Cubic Sc2Pt6B from first principles

Sc2Pt6B was modelled from Sc2Ni6B (Fm-3m) by replacing Ni by Pt.

How was it computed?
r2SCAN: meta-GGA DFT (our DFT code), gave the structure
HSE06: hybrid DFT (our DFT code), relaxed for itself
SevenNet-0: machine-learned potential, relaxed for itself
LDA: plane-wave DFT (our DFT code), relaxed for itself

Computing times, on virtual CPUs of a shared AMD EPYC server
Method | k-points | One run
r2SCAN (our DFT code) | 7×7×7 | 35 s on 1 CPU
r2SCAN (VASP) | 7×7×7 | not given
LDA (our DFT code) | 7×7×7 | 11 s on 1 CPU
v2-sregTM (VASP) | 7×7×7 | not given
r2SCAN (our DFT code, second run) | 7×7×7 | 25 s on 1 CPU
HSE06 (our DFT code) | 7×7×7 | 41 s on 8 CPUs
SevenNet-0 | n/a | under 1 s on 1 CPU
One run is the wall time to compute the 9-atom cell from scratch, at fixed geometry with those k-points, plus any analysis of its bands, orbitals and charges, which differs between methods.

HSE06 tends to make a metal's bands too wide and its moments too large, so a GGA is often nearer to measurement. The density of states is a broadened average over interpolated bands, and can be 20% or more from the value at the Fermi level itself. A review of the runs doubts the density of states, as the average over energy may be far from the value at the Fermi level itself, and can even change the other way.

Where are the atoms?
data_Sc2Pt6B
_symmetry_space_group_name_H-M 'Fm-3m'
_symmetry_Int_Tables_number 225
_cell_length_a 8.181
_cell_length_b 8.181
_cell_length_c 8.181
_cell_angle_alpha 90
_cell_angle_beta 90
_cell_angle_gamma 90
loop_
_atom_site_label
_atom_site_fract_x
_atom_site_fract_y
_atom_site_fract_z
B1 0 0 0
Sc1 0.25 0.25 0.25
Pt1 0 0 0.2572

What does the calculation predict?
Property | r2SCAN | HSE06 | SevenNet-0 | LDA
Formation energy (eV/atom) | −1.018 | −1.125 | −0.993 | −0.977
Volume per atom (Å³) | 15.21 | 15.14 | 15.52 | 14.63
Bulk modulus (GPa) | n/a | n/a | 228 | n/a
Density of states at E_F (states/eV per atom) | 0.67 | 0.60 | n/a | 0.74
Highest phonon at Γ (cm⁻¹) | n/a | 592 | 459 | 607

It has no band gap in r2SCAN. It has none in HSE06 either.

What is known of its stability?
At 0 K, LDA finds it unstable against strain, though HSE06 finds no imaginary vibration at the zone centre.